Relaxed structures: In2GaTeSe2

A uniaxial stress strained In2GaTeSe2 along [100]. Positive strain is tensile. Indices refer to the conventional cell of the ordered crystal (Cm). The atoms and the rest of the lattice relaxed, so that the only stress is the imposed one.

In2GaTeSe2 (Cm), relaxed in rev-vdW-DF2 (VASP):
{"group": "Cm", "cell": {"a": 21.152, "b": 4.073, "c": 8.746, "beta": 105.83}, "sites": [["Ga", "2a", 0.2024, 0.5, 0.3311], ["Ga", "2a", 0.373, 0, 0.3301], ["In", "2a", 0.0339, 0, 0.3227], ["In", "2a", 0.1666, 0.5, 0.0175], ["In", "2a", 0.3371, 0, 0.0159], ["In", "2a", 0.4987, 0.5, 0.9912], ["Se", "2a", 0.0397, 0.5, 0.8448], ["Se", "2a", 0.208, 0, 0.87], ["Se", "2a", 0.3698, 0.5, 0.8523], ["Se", "2a", 0.4364, 0.5, 0.4648], ["Te", "2a", 0.1144, 0.5, 0.5006], ["Te", "2a", 0.2776, 0, 0.4781]]}

In2GaTeSe2 (Cm), relaxed in r2SCAN+D3(BJ) (VASP):
{"group": "Cm", "cell": {"a": 20.965, "b": 4.035, "c": 8.809, "beta": 105.63}, "sites": [["Ga", "2a", 0.2022, 0.5, 0.3284], ["Ga", "2a", 0.3728, 0, 0.3267], ["In", "2a", 0.0338, 0, 0.3207], ["In", "2a", 0.1667, 0.5, 0.02], ["In", "2a", 0.3372, 0, 0.0178], ["In", "2a", 0.499, 0.5, 0.9944], ["Se", "2a", 0.0403, 0.5, 0.8517], ["Se", "2a", 0.2084, 0, 0.8766], ["Se", "2a", 0.3705, 0.5, 0.8586], ["Se", "2a", 0.4355, 0.5, 0.4579], ["Te", "2a", 0.114, 0.5, 0.4949], ["Te", "2a", 0.2772, 0, 0.4716]]}

In2GaTeSe2 (Cm), -1% uniaxial strain along [100], relaxed in HSE06+D3 (VASP):
{"group": "Cm", "cell": {"a": 20.838, "b": 4.056, "c": 9.099, "beta": 105.27}, "sites": [["Ga", "2a", 0.1279, 0.5, 0.6808], ["Ga", "2a", 0.2976, 0, 0.6749], ["In", "2a", 0.0002, 0, 0.9994], ["In", "2a", 0.163, 0.5, 0.9807], ["In", "2a", 0.3327, 0, 0.9748], ["In", "2a", 0.4658, 0.5, 0.683], ["Se", "2a", 0.0657, 0, 0.5543], ["Se", "2a", 0.1288, 0, 0.1314], ["Se", "2a", 0.292, 0.5, 0.1143], ["Se", "2a", 0.4589, 0, 0.1364], ["Te", "2a", 0.2229, 0.5, 0.5367], ["Te", "2a", 0.3869, 0, 0.514]]}

In2GaTeSe2 (Cm), -1% uniaxial strain along [100], relaxed in rev-vdW-DF2 (VASP):
{"group": "Cm", "cell": {"a": 20.941, "b": 4.084, "c": 8.773, "beta": 105.9}, "sites": [["Ga", "2a", 0.1264, 0.5, 0.6703], ["Ga", "2a", 0.2971, 0, 0.6689], ["In", "2a", 0.0013, 0, 0.0088], ["In", "2a", 0.1628, 0.5, 0.9835], ["In", "2a", 0.3335, 0, 0.9815], ["In", "2a", 0.4654, 0.5, 0.6782], ["Se", "2a", 0.0632, 0, 0.5356], ["Se", "2a", 0.1313, 0, 0.1476], ["Se", "2a", 0.293, 0.5, 0.1296], ["Se", "2a", 0.4611, 0, 0.1558], ["Te", "2a", 0.2219, 0.5, 0.5217], ["Te", "2a", 0.3854, 0, 0.4991]]}

In2GaTeSe2 (Cm), -1% uniaxial strain along [100], relaxed in r2SCAN+D3(BJ) (VASP):
{"group": "Cm", "cell": {"a": 20.755, "b": 4.046, "c": 8.837, "beta": 105.71}, "sites": [["Ga", "2a", 0.2028, 0.5, 0.3287], ["Ga", "2a", 0.3733, 0, 0.3261], ["In", "2a", 0.0346, 0, 0.3197], ["In", "2a", 0.1666, 0.5, 0.0211], ["In", "2a", 0.3372, 0, 0.0182], ["In", "2a", 0.499, 0.5, 0.9944], ["Se", "2a", 0.0395, 0.5, 0.8511], ["Se", "2a", 0.2074, 0, 0.8769], ["Se", "2a", 0.3694, 0.5, 0.8587], ["Se", "2a", 0.436, 0.5, 0.4572], ["Te", "2a", 0.1143, 0.5, 0.4952], ["Te", "2a", 0.2778, 0, 0.472]]}

In2GaTeSe2 (Cm), -2% uniaxial strain along [100], relaxed in HSE06+D3 (VASP):
{"group": "Cm", "cell": {"a": 20.627, "b": 4.059, "c": 8.991, "beta": 105.55}, "sites": [["Ga", "2a", 0.2029, 0.5, 0.3274], ["Ga", "2a", 0.373, 0, 0.3216], ["In", "2a", 0.035, 0, 0.3179], ["In", "2a", 0.1669, 0.5, 0.0239], ["In", "2a", 0.3369, 0, 0.0183], ["In", "2a", 0.4995, 0.5, 0.9978], ["Se", "2a", 0.0398, 0.5, 0.8581], ["Se", "2a", 0.2069, 0, 0.882], ["Se", "2a", 0.3697, 0.5, 0.8642], ["Se", "2a", 0.4353, 0.5, 0.4499], ["Te", "2a", 0.1137, 0.5, 0.4905], ["Te", "2a", 0.2779, 0, 0.4677]]}

In2GaTeSe2 (Cm), -2% uniaxial strain along [100], relaxed in rev-vdW-DF2 (VASP):
{"group": "Cm", "cell": {"a": 20.729, "b": 4.096, "c": 8.802, "beta": 106.06}, "sites": [["Ga", "2a", 0.2034, 0.5, 0.3313], ["Ga", "2a", 0.3743, 0, 0.3293], ["In", "2a", 0.0356, 0, 0.3207], ["In", "2a", 0.1662, 0.5, 0.0194], ["In", "2a", 0.3371, 0, 0.0171], ["In", "2a", 0.4986, 0.5, 0.991], ["Se", "2a", 0.0378, 0.5, 0.8434], ["Se", "2a", 0.2058, 0, 0.8709], ["Se", "2a", 0.3675, 0.5, 0.8526], ["Se", "2a", 0.4375, 0.5, 0.4638], ["Te", "2a", 0.115, 0.5, 0.5012], ["Te", "2a", 0.2789, 0, 0.4785]]}

In2GaTeSe2 (Cm), -2% uniaxial strain along [100], relaxed in r2SCAN+D3(BJ) (VASP):
{"group": "Cm", "cell": {"a": 20.545, "b": 4.058, "c": 8.858, "beta": 105.84}, "sites": [["Ga", "2a", 0.2032, 0.5, 0.329], ["Ga", "2a", 0.3739, 0, 0.3259], ["In", "2a", 0.0353, 0, 0.3186], ["In", "2a", 0.1665, 0.5, 0.0221], ["In", "2a", 0.3372, 0, 0.0187], ["In", "2a", 0.499, 0.5, 0.994], ["Se", "2a", 0.0385, 0.5, 0.8501], ["Se", "2a", 0.2064, 0, 0.8773], ["Se", "2a", 0.3683, 0.5, 0.8585], ["Se", "2a", 0.4365, 0.5, 0.4569], ["Te", "2a", 0.1145, 0.5, 0.4958], ["Te", "2a", 0.2784, 0, 0.4724]]}

In2GaTeSe2 (Cm), -3% uniaxial strain along [100], relaxed in HSE06+D3 (VASP):
{"group": "Cm", "cell": {"a": 20.417, "b": 4.071, "c": 9.008, "beta": 105.86}, "sites": [["Ga", "2a", 0.2037, 0.5, 0.3279], ["Ga", "2a", 0.3739, 0, 0.3216], ["In", "2a", 0.0361, 0, 0.3171], ["In", "2a", 0.1665, 0.5, 0.0246], ["In", "2a", 0.3366, 0, 0.0185], ["In", "2a", 0.4991, 0.5, 0.9971], ["Se", "2a", 0.0383, 0.5, 0.8566], ["Se", "2a", 0.2054, 0, 0.8819], ["Se", "2a", 0.3681, 0.5, 0.8636], ["Se", "2a", 0.4364, 0.5, 0.4502], ["Te", "2a", 0.1146, 0.5, 0.4915], ["Te", "2a", 0.2791, 0, 0.4686]]}

In2GaTeSe2 (Cm), -3% uniaxial strain along [100], relaxed in rev-vdW-DF2 (VASP):
{"group": "Cm", "cell": {"a": 20.519, "b": 4.11, "c": 8.829, "beta": 106.26}, "sites": [["Ga", "2a", 0.2041, 0.5, 0.3315], ["Ga", "2a", 0.3751, 0, 0.3291], ["In", "2a", 0.0365, 0, 0.3196], ["In", "2a", 0.1659, 0.5, 0.0204], ["In", "2a", 0.337, 0, 0.0177], ["In", "2a", 0.4984, 0.5, 0.9906], ["Se", "2a", 0.0366, 0.5, 0.8425], ["Se", "2a", 0.2046, 0, 0.8714], ["Se", "2a", 0.366, 0.5, 0.8527], ["Se", "2a", 0.4383, 0.5, 0.4634], ["Te", "2a", 0.1155, 0.5, 0.5015], ["Te", "2a", 0.2797, 0, 0.4789]]}

In2GaTeSe2 (Cm), -3% uniaxial strain along [100], relaxed in r2SCAN+D3(BJ) (VASP):
{"group": "Cm", "cell": {"a": 20.336, "b": 4.072, "c": 8.889, "beta": 106.03}, "sites": [["Ga", "2a", 0.2036, 0.5, 0.3293], ["Ga", "2a", 0.3747, 0, 0.3255], ["In", "2a", 0.0362, 0, 0.3176], ["In", "2a", 0.1662, 0.5, 0.0231], ["In", "2a", 0.3372, 0, 0.0192], ["In", "2a", 0.4989, 0.5, 0.9937], ["Se", "2a", 0.0374, 0.5, 0.8493], ["Se", "2a", 0.2052, 0, 0.8779], ["Se", "2a", 0.367, 0.5, 0.8585], ["Se", "2a", 0.4373, 0.5, 0.4564], ["Te", "2a", 0.1149, 0.5, 0.4963], ["Te", "2a", 0.2792, 0, 0.4725]]}

In2GaTeSe2 (Cm), -3% uniaxial strain along [100], other dimensions held, relaxed in HSE06+D3 (VASP):
{"group": "Cm", "cell": {"a": 20.417, "b": 4.046, "c": 9.05, "beta": 104.61}, "sites": [["Ga", "2a", 0.2022, 0.5, 0.3262], ["Ga", "2a", 0.3724, 0, 0.32], ["In", "2a", 0.0004, 0, 0.9993], ["In", "2a", 0.0347, 0, 0.3158], ["In", "2a", 0.1678, 0.5, 0.0259], ["In", "2a", 0.3377, 0, 0.0199], ["Se", "2a", 0.0413, 0.5, 0.8597], ["Se", "2a", 0.208, 0, 0.8834], ["Se", "2a", 0.3709, 0.5, 0.8656], ["Se", "2a", 0.4339, 0.5, 0.448], ["Te", "2a", 0.1119, 0.5, 0.4891], ["Te", "2a", 0.2765, 0, 0.4665]]}

In2GaTeSe2 (Cm), -3% uniaxial strain along [100], other dimensions held, relaxed in rev-vdW-DF2 (VASP):
{"group": "Cm", "cell": {"a": 20.518, "b": 4.073, "c": 8.727, "beta": 105.38}, "sites": [["Ga", "2a", 0.1256, 0.5, 0.6696], ["Ga", "2a", 0.2968, 0, 0.6685], ["In", "2a", 0.0012, 0, 0.0094], ["In", "2a", 0.1625, 0.5, 0.9827], ["In", "2a", 0.3336, 0, 0.9811], ["In", "2a", 0.4645, 0.5, 0.6792], ["Se", "2a", 0.063, 0, 0.5331], ["Se", "2a", 0.1322, 0, 0.1503], ["Se", "2a", 0.2935, 0.5, 0.1319], ["Se", "2a", 0.4618, 0, 0.1593], ["Te", "2a", 0.2219, 0.5, 0.5191], ["Te", "2a", 0.3858, 0, 0.4964]]}

In2GaTeSe2 (Cm), -3% uniaxial strain along [100], other dimensions held, relaxed in r2SCAN+D3(BJ) (VASP):
{"group": "Cm", "cell": {"a": 20.335, "b": 4.035, "c": 8.79, "beta": 105.19}, "sites": [["Ga", "2a", 0.2029, 0.5, 0.3296], ["Ga", "2a", 0.3741, 0, 0.3269], ["In", "2a", 0.0353, 0, 0.3184], ["In", "2a", 0.1667, 0.5, 0.022], ["In", "2a", 0.3377, 0, 0.0189], ["In", "2a", 0.4992, 0.5, 0.9932], ["Se", "2a", 0.039, 0.5, 0.8473], ["Se", "2a", 0.2069, 0, 0.8749], ["Se", "2a", 0.3686, 0.5, 0.8556], ["Se", "2a", 0.4361, 0.5, 0.4598], ["Te", "2a", 0.1136, 0.5, 0.4982], ["Te", "2a", 0.2777, 0, 0.4747]]}
